Relaxed structures: Mg2ZnSSe2

In Mg2ZnSSe2, a fraction x of the Mg atoms was replaced by Hg. Every composition used one cell of 12 atoms with 4 of these sites, and the atoms and the lattice relaxed.

Mg2ZnSSe2 (Imm2), relaxed in r2SCAN+D4 (our DFT code):
{"group": "Imm2", "cell": {"a": 4.037, "b": 12.244, "c": 5.731}, "sites": [["Mg", "4d", 0, 0.1594, 0.0091], ["S", "2a", 0, 0, 0.2659], ["Se", "4d", 0, 0.3387, 0.2394], ["Zn", "2b", 0, 0.5, 0.987]]}

Mg2ZnSSe2 (started in Imm2), relaxed in TPSSh (VASP):
{"group": "Cm", "cell": {"a": 7.049, "b": 12.311, "c": 4.064, "beta": 125.2}, "sites": [["Mg", "4b", 0.4909, 0.1593, 0.9907], ["S", "2a", 0.2352, 0, 0.7355], ["Se", "4b", 0.2601, 0.3384, 0.7599], ["Zn", "2a", 0.0128, 0, 0.0133]]}

Mg2ZnSSe2 (Imm2), relaxed in HSE06 (our DFT code):
{"group": "Imm2", "cell": {"a": 4.064, "b": 12.311, "c": 5.767}, "sites": [["Mg", "4d", 0, 0.3406, 0.9911], ["S", "2b", 0, 0.5, 0.7357], ["Se", "4d", 0, 0.1618, 0.7598], ["Zn", "2a", 0, 0, 0.0127]]}

Mg2ZnSSe2 (Imm2), relaxed in LDA (SIESTA):
{"group": "Imm2", "cell": {"a": 4.019, "b": 12.221, "c": 5.721}, "sites": [["Mg", "4d", 0, 0.3413, 0.9906], ["S", "2b", 0, 0.5, 0.7316], ["Se", "4d", 0, 0.1614, 0.7618], ["Zn", "2a", 0, 0, 0.0136]]}

Mg3HgZn2S2Se4 (P1), relaxed in PBEsol (our DFT code):
12
Lattice="4.0382 0.0048 -5.7919 4.0379 -0.0038 5.7917 -2.0197 -6.1499 -2.8912" pbc="T T T"
Mg 4.039 -4.205 -5.702
Se 4.041 -1.984 -4.412
Zn 2.02 -6.144 -2.97
Mg 2.031 -1.941 -2.851
Mg 6.044 -1.949 -2.833
Se 1.948 -4.16 -1.561
Se 6.128 -4.181 -1.562
S 2.021 -0.047 -1.309
S 6.055 -0.008 -1.329
Hg 4.037 -4.18 0.042
Se 4.034 -1.913 1.417
Zn 4.036 -0.029 5.716

Mg3HgZn2S2Se4 (P1), relaxed in r2SCAN+D4 (our DFT code):
12
Lattice="4.0496 0.0069 -5.7877 4.0489 -0.0063 5.7872 -2.0249 -6.1522 -2.8866" pbc="T T T"
Mg 4.049 -4.199 -5.706
Se 4.05 -1.992 -4.401
Zn 2.03 -6.145 -2.966
Mg 2.04 -1.951 -2.851
Mg 6.058 -1.95 -2.836
Se 1.949 -4.155 -1.557
Se 6.149 -4.174 -1.563
S 2.028 -0.067 -1.309
S 6.071 -0.004 -1.345
Hg 4.049 -4.179 0.054
Se 4.048 -1.903 1.436
Zn 4.044 -0.034 5.712

Mg3HgZn2S2Se4 (P1), relaxed in HSE06 (our DFT code):
12
Lattice="4.08 0.0051 -5.8195 4.0795 -0.0042 5.8192 -2.0404 -6.1859 -2.9046" pbc="T T T"
Mg 4.079 -4.222 -5.739
Se 4.081 -2.009 -4.416
Zn 2.042 -6.181 -2.982
Mg 2.052 -1.963 -2.865
Mg 6.108 -1.961 -2.853
Se 1.967 -4.175 -1.556
Se 6.19 -4.191 -1.56
S 6.117 -0.004 -1.36
S 2.042 -0.058 -1.332
Hg 4.078 -4.197 0.04
Se 4.079 -1.93 1.443
Zn 4.077 -0.031 5.746

Mg3HgZn2S2Se4 (P1), relaxed in LDA (SIESTA):
12
Lattice="4.0185 0.0036 -5.7765 4.0181 -0.0024 5.7762 -2.0099 -6.1285 -2.8849" pbc="T T T"
Mg 4.023 -4.196 -5.697
Se 4.021 -1.99 -4.399
Zn 2.013 -6.114 -2.965
Mg 2.019 -1.923 -2.849
Mg 6.015 -1.944 -2.826
Se 6.094 -4.163 -1.557
Se 1.944 -4.129 -1.56
S 2.01 -0.05 -1.299
S 6.026 -0.008 -1.329
Hg 4.016 -4.178 0.057
Se 4.013 -1.908 1.411
Zn 4.013 -0.03 5.7

MgHgZnSSe2 (Cc), relaxed in PBEsol (our DFT code):
{"group": "Cc", "cell": {"a": 7.108, "b": 12.334, "c": 7.133, "beta": 110.79}, "sites": [["Hg", "4a", 0.2469, 0.4072, 0.0026], ["Mg", "4a", 0.2412, 0.0919, 0.0049], ["S", "4a", 0.1126, 0.2457, 0.1397], ["Se", "4a", 0.124, 0.407, 0.6089], ["Se", "4a", 0.143, 0.0887, 0.6245], ["Zn", "4a", 0.2574, 0.2487, 0.4943]]}

MgHgZnSSe2 (Cc), relaxed in r2SCAN+D4 (our DFT code):
{"group": "Cc", "cell": {"a": 7.115, "b": 12.364, "c": 7.136, "beta": 110.55}, "sites": [["Hg", "4a", 0.247, 0.4079, 0.0043], ["Mg", "4a", 0.2416, 0.0913, 0.0039], ["S", "4a", 0.1127, 0.244, 0.1387], ["Se", "4a", 0.1224, 0.4058, 0.609], ["Se", "4a", 0.144, 0.0878, 0.6251], ["Zn", "4a", 0.2572, 0.2481, 0.4939]]}

MgHgZnSSe2 (Cc), relaxed in TPSSh (VASP):
{"group": "Cc", "cell": {"a": 7.168, "b": 12.45, "c": 7.191, "beta": 110.43}, "sites": [["Hg", "4a", 0.2523, 0.4077, 0.9975], ["Mg", "4a", 0.2585, 0.0913, 0.9955], ["S", "4a", 0.3868, 0.2438, 0.8613], ["Se", "4a", 0.356, 0.0877, 0.3738], ["Se", "4a", 0.3786, 0.4064, 0.3916], ["Zn", "4a", 0.2427, 0.2484, 0.5053]]}

MgHgZnSSe2 (Cc), relaxed in HSE06 (our DFT code):
{"group": "Cc", "cell": {"a": 7.157, "b": 12.431, "c": 7.176, "beta": 110.33}, "sites": [["Hg", "4a", 0.2477, 0.4084, 0.0032], ["Mg", "4a", 0.2421, 0.0913, 0.0046], ["S", "4a", 0.1138, 0.2449, 0.1373], ["Se", "4a", 0.1224, 0.407, 0.6103], ["Se", "4a", 0.1421, 0.0875, 0.6257], ["Zn", "4a", 0.2569, 0.2483, 0.494]]}

MgHgZnSSe2 (Cc), relaxed in LDA (SIESTA):
{"group": "Cc", "cell": {"a": 7.076, "b": 12.282, "c": 7.118, "beta": 111.23}, "sites": [["Hg", "4a", 0.2551, 0.4018, 0.9988], ["Mg", "4a", 0.2573, 0.0911, 0.9948], ["S", "4a", 0.3877, 0.2434, 0.8591], ["Se", "4a", 0.3572, 0.0887, 0.3752], ["Se", "4a", 0.374, 0.4101, 0.3924], ["Zn", "4a", 0.2436, 0.2494, 0.5047]]}

MgHg3Zn2S2Se4 (P1), relaxed in PBEsol (our DFT code):
12
Lattice="4.076 0.006 -5.8774 4.077 -0.0058 5.8781 -2.0387 -6.2074 -2.9328" pbc="T T T"
Hg 4.08 -4.225 -5.79
Se 4.013 -1.93 -4.476
S 4.077 -6.201 -4.212
Mg 2.032 -1.957 -2.861
Hg 6.124 -1.948 -2.907
Se 2.028 -4.211 -1.613
Se 6.123 -4.248 -1.59
S 2.036 -0.058 -1.306
Zn 4.068 -0.004 -0.075
Hg 4.07 -4.275 0.062
Se 4.142 -1.964 1.378
Zn 4.084 -0.014 5.792

MgHg3Zn2S2Se4 (P1), relaxed in r2SCAN+D4 (our DFT code):
12
Lattice="4.0859 0.0095 -5.8897 4.086 -0.0099 5.8898 -2.0427 -6.2262 -2.9346" pbc="T T T"
Hg 4.098 -4.232 -5.793
Se 4.016 -1.926 -4.477
S 4.089 -6.218 -4.21
Mg 2.036 -1.966 -2.874
Hg 6.139 -1.96 -2.907
Se 6.14 -4.27 -1.591
Se 2.032 -4.21 -1.63
S 2.039 -0.075 -1.318
Zn 4.074 -0.001 -0.076
Hg 4.075 -4.286 0.068
Se 4.158 -1.961 1.386
Zn 4.097 -0.022 5.804

MgHg3Zn2S2Se4 (P1), relaxed in HSE06 (our DFT code):
12
Lattice="4.1244 0.0059 -5.91 4.1257 -0.0058 5.9109 -2.0629 -6.2598 -2.9492" pbc="T T T"
Hg 4.13 -4.253 -5.832
Se 4.059 -1.957 -4.486
S 4.128 -6.255 -4.252
Mg 2.058 -1.977 -2.883
Hg 6.192 -1.981 -2.925
Se 6.194 -4.286 -1.587
Se 2.054 -4.229 -1.616
S 2.061 -0.064 -1.335
Zn 4.119 -0.002 -0.073
Hg 4.116 -4.292 0.059
Se 4.192 -1.98 1.407
Zn 4.133 -0.021 5.826

MgHg3Zn2S2Se4 (P1), relaxed in LDA (SIESTA):
12
Lattice="4.0357 -0.0002 -5.8635 4.0385 -0.0011 5.8654 -2.0183 -6.1847 -2.9322" pbc="T T T"
Hg 4.004 -4.201 -5.768
Se 3.978 -1.913 -4.459
S 4.035 -6.145 -4.183
Mg 2.002 -1.988 -2.858
Se 1.996 -4.218 -1.594
Se 6.068 -4.164 -1.626
S 2.014 -0.102 -1.298
Zn 4.02 -0.025 -0.059
Hg 4.057 -4.352 0.041
Se 4.11 -2.019 1.344
Zn 2.031 -6.166 2.863
Hg 2.059 -1.823 2.95

Hg2ZnSSe2 (Cm), relaxed in r2SCAN (our DFT code):
{"group": "Cm", "cell": {"a": 7.245, "b": 12.594, "c": 4.131, "beta": 124.76}, "sites": [["Hg", "4b", 0.4889, 0.1577, 0.9887], ["S", "2a", 0.2165, 0, 0.7168], ["Se", "4b", 0.2708, 0.343, 0.7707], ["Zn", "2a", 0.0142, 0, 0.0144]]}

Hg2ZnSSe2 (Cm), relaxed in PBEsol (our DFT code):
{"group": "Cm", "cell": {"a": 7.194, "b": 12.492, "c": 4.102, "beta": 124.75}, "sites": [["Hg", "4b", 0.4888, 0.1577, 0.9886], ["S", "2a", 0.2174, 0, 0.7177], ["Se", "4b", 0.2701, 0.3427, 0.77], ["Zn", "2a", 0.0149, 0, 0.0152]]}

Hg2ZnSSe2 (Cm), relaxed in r2SCAN+D4 (our DFT code):
{"group": "Cm", "cell": {"a": 7.217, "b": 12.546, "c": 4.112, "beta": 124.73}, "sites": [["Hg", "4b", 0.4884, 0.1577, 0.9882], ["S", "2a", 0.2165, 0, 0.7168], ["Se", "4b", 0.271, 0.3431, 0.7709], ["Zn", "2a", 0.0147, 0, 0.015]]}

Hg2ZnSSe2 (Cm), relaxed in TPSSh (VASP):
{"group": "Cm", "cell": {"a": 7.285, "b": 12.65, "c": 4.166, "beta": 124.85}, "sites": [["Hg", "4b", 0.4899, 0.158, 0.9904], ["S", "2a", 0.2168, 0, 0.7163], ["Se", "4b", 0.2698, 0.3429, 0.77], ["Zn", "2a", 0.0137, 0, 0.0129]]}

Hg2ZnSSe2 (Cm), relaxed in HSE06 (our DFT code):
{"group": "Cm", "cell": {"a": 7.252, "b": 12.607, "c": 4.155, "beta": 124.92}, "sites": [["Hg", "4b", 0.49, 0.1584, 0.9896], ["S", "2a", 0.22, 0, 0.7203], ["Se", "4b", 0.268, 0.3423, 0.7678], ["Zn", "2a", 0.0141, 0, 0.0149]]}

Hg2ZnSSe2 (Cm), relaxed in LDA (SIESTA):
{"group": "Cm", "cell": {"a": 7.154, "b": 12.447, "c": 4.068, "beta": 124.66}, "sites": [["Hg", "4b", 0.4917, 0.1515, 0.9915], ["S", "2a", 0.2118, 0, 0.7121], ["Se", "4b", 0.2729, 0.3393, 0.7728], ["Zn", "2a", 0.009, 0, 0.0093]]}
